Relaxed structures: Hf3Ge2

In Hf3Ge2, one Hf atom in 18 (4-fold site) was replaced by Li, Co or Ni. All runs used one cell of 30 atoms, in which the atoms and the lattice relaxed.

Li substituting for Hf (4-fold site) in Hf3Ge2 (P4/mbm), 1 in 18, relaxed in r2SCAN:
{"group": "P4/m", "cell": {"a": 7.08, "c": 11.171}, "sites": [["Ge", "4j", 0.1274, 0.3675, 0], ["Ge", "8l", 0.1303, 0.3688, 0.3325], ["Hf", "1c", 0.5, 0.5, 0], ["Hf", "2g", 0, 0, 0.348], ["Hf", "2h", 0.5, 0.5, 0.3269], ["Hf", "4k", 0.1712, 0.668, 0.5], ["Hf", "8l", 0.1709, 0.6689, 0.1659], ["Li", "1a", 0, 0, 0]]}

Li substituting for Hf (4-fold site) in Hf3Ge2 (P4/mbm), 1 in 18, relaxed in PBEsol:
{"group": "P4/m", "cell": {"a": 7.045, "c": 11.036}, "sites": [["Ge", "4j", 0.1272, 0.3676, 0], ["Ge", "8l", 0.13, 0.369, 0.3326], ["Hf", "1c", 0.5, 0.5, 0], ["Hf", "2g", 0, 0, 0.3462], ["Hf", "2h", 0.5, 0.5, 0.328], ["Hf", "4k", 0.1714, 0.6689, 0.5], ["Hf", "8l", 0.1716, 0.6689, 0.1663], ["Li", "1a", 0, 0, 0]]}

Li substituting for Hf (4-fold site) in Hf3Ge2 (P4/mbm), 1 in 18, relaxed in HSE03:
{"group": "P4/m", "cell": {"a": 7.093, "c": 11.21}, "sites": [["Ge", "4j", 0.1276, 0.3682, 0], ["Ge", "8l", 0.1303, 0.369, 0.3324], ["Hf", "1c", 0.5, 0.5, 0], ["Hf", "2g", 0, 0, 0.349], ["Hf", "2h", 0.5, 0.5, 0.3262], ["Hf", "4k", 0.1713, 0.6678, 0.5], ["Hf", "8l", 0.1706, 0.6693, 0.1659], ["Li", "1a", 0, 0, 0]]}

Li substituting for Hf (4-fold site) in Hf3Ge2 (P4/mbm), 1 in 18, relaxed in HSE06:
{"group": "P4/m", "cell": {"a": 7.087, "c": 11.206}, "sites": [["Ge", "4j", 0.1277, 0.3683, 0], ["Ge", "8l", 0.1303, 0.369, 0.3323], ["Hf", "1c", 0.5, 0.5, 0], ["Hf", "2g", 0, 0, 0.3496], ["Hf", "2h", 0.5, 0.5, 0.3258], ["Hf", "4k", 0.1712, 0.6677, 0.5], ["Hf", "8l", 0.1705, 0.6693, 0.1659], ["Li", "1a", 0, 0, 0]]}

Co substituting for Hf (4-fold site) in Hf3Ge2 (P4/mbm), 1 in 18, spin-polarized, relaxed in r2SCAN:
{"group": "P4/m", "cell": {"a": 7.052, "c": 11.157}, "sites": [["Co", "1a", 0, 0, 0], ["Ge", "4j", 0.1286, 0.369, 0], ["Ge", "8l", 0.1307, 0.3697, 0.3322], ["Hf", "1c", 0.5, 0.5, 0], ["Hf", "2g", 0, 0, 0.3451], ["Hf", "2h", 0.5, 0.5, 0.3272], ["Hf", "4k", 0.1711, 0.6689, 0.5], ["Hf", "8l", 0.1679, 0.6739, 0.1647]]}

Co substituting for Hf (4-fold site) in Hf3Ge2 (P4/mbm), 1 in 18, spin-polarized, relaxed in PBEsol:
{"group": "P4/m", "cell": {"a": 7.002, "c": 11.044}, "sites": [["Co", "1a", 0, 0, 0], ["Ge", "4j", 0.1268, 0.3644, 0], ["Ge", "8l", 0.1306, 0.3701, 0.3324], ["Hf", "1c", 0.5, 0.5, 0], ["Hf", "2g", 0, 0, 0.3412], ["Hf", "2h", 0.5, 0.5, 0.3287], ["Hf", "4k", 0.171, 0.6701, 0.5], ["Hf", "8l", 0.1688, 0.6729, 0.1654]]}

Co substituting for Hf (4-fold site) in Hf3Ge2 (P4/mbm), 1 in 18, spin-polarized, relaxed in HSE03:
{"group": "P4/m", "cell": {"a": 7.073, "c": 11.191}, "sites": [["Co", "1a", 0, 0, 0], ["Ge", "4j", 0.1293, 0.3712, 0], ["Ge", "8l", 0.1306, 0.3697, 0.3322], ["Hf", "1c", 0.5, 0.5, 0], ["Hf", "2g", 0, 0, 0.3476], ["Hf", "2h", 0.5, 0.5, 0.3264], ["Hf", "4k", 0.1712, 0.6684, 0.5], ["Hf", "8l", 0.1679, 0.674, 0.1647]]}

Co substituting for Hf (4-fold site) in Hf3Ge2 (P4/mbm), 1 in 18, spin-polarized, relaxed in HSE06:
{"group": "P4/m", "cell": {"a": 7.068, "c": 11.187}, "sites": [["Co", "1a", 0, 0, 0], ["Ge", "4j", 0.1293, 0.3713, 0], ["Ge", "8l", 0.1306, 0.3696, 0.3321], ["Hf", "1c", 0.5, 0.5, 0], ["Hf", "2g", 0, 0, 0.3482], ["Hf", "2h", 0.5, 0.5, 0.3261], ["Hf", "4k", 0.1712, 0.6683, 0.5], ["Hf", "8l", 0.168, 0.6739, 0.1647]]}

Ni substituting for Hf (4-fold site) in Hf3Ge2 (P4/mbm), 1 in 18, relaxed in r2SCAN:
{"group": "P4/m", "cell": {"a": 7.048, "c": 11.15}, "sites": [["Ge", "4j", 0.126, 0.3645, 0], ["Ge", "8l", 0.1307, 0.3695, 0.3322], ["Hf", "1c", 0.5, 0.5, 0], ["Hf", "2g", 0, 0, 0.344], ["Hf", "2h", 0.5, 0.5, 0.3269], ["Hf", "4k", 0.1706, 0.669, 0.5], ["Hf", "8l", 0.1688, 0.6726, 0.165], ["Ni", "1a", 0, 0, 0]]}

Ni substituting for Hf (4-fold site) in Hf3Ge2 (P4/mbm), 1 in 18, relaxed in PBEsol:
{"group": "P4/m", "cell": {"a": 7.01, "c": 11.023}, "sites": [["Ge", "4j", 0.1256, 0.3639, 0], ["Ge", "8l", 0.1305, 0.3699, 0.3323], ["Hf", "1c", 0.5, 0.5, 0], ["Hf", "2g", 0, 0, 0.3417], ["Hf", "2h", 0.5, 0.5, 0.3281], ["Hf", "4k", 0.1707, 0.6701, 0.5], ["Hf", "8l", 0.1694, 0.6725, 0.1653], ["Ni", "1a", 0, 0, 0]]}

Ni substituting for Hf (4-fold site) in Hf3Ge2 (P4/mbm), 1 in 18, relaxed in HSE03:
{"group": "P4/m", "cell": {"a": 7.061, "c": 11.193}, "sites": [["Ge", "4j", 0.126, 0.3654, 0], ["Ge", "8l", 0.1305, 0.3695, 0.332], ["Hf", "1c", 0.5, 0.5, 0], ["Hf", "2g", 0, 0, 0.3464], ["Hf", "2h", 0.5, 0.5, 0.3259], ["Hf", "4k", 0.171, 0.6685, 0.5], ["Hf", "8l", 0.1687, 0.6733, 0.1649], ["Ni", "1a", 0, 0, 0]]}

Ni substituting for Hf (4-fold site) in Hf3Ge2 (P4/mbm), 1 in 18, relaxed in HSE06:
{"group": "P4/m", "cell": {"a": 7.056, "c": 11.188}, "sites": [["Ge", "4j", 0.1259, 0.3655, 0], ["Ge", "8l", 0.1305, 0.3695, 0.332], ["Hf", "1c", 0.5, 0.5, 0], ["Hf", "2g", 0, 0, 0.347], ["Hf", "2h", 0.5, 0.5, 0.3255], ["Hf", "4k", 0.1709, 0.6683, 0.5], ["Hf", "8l", 0.1686, 0.6734, 0.1648], ["Ni", "1a", 0, 0, 0]]}
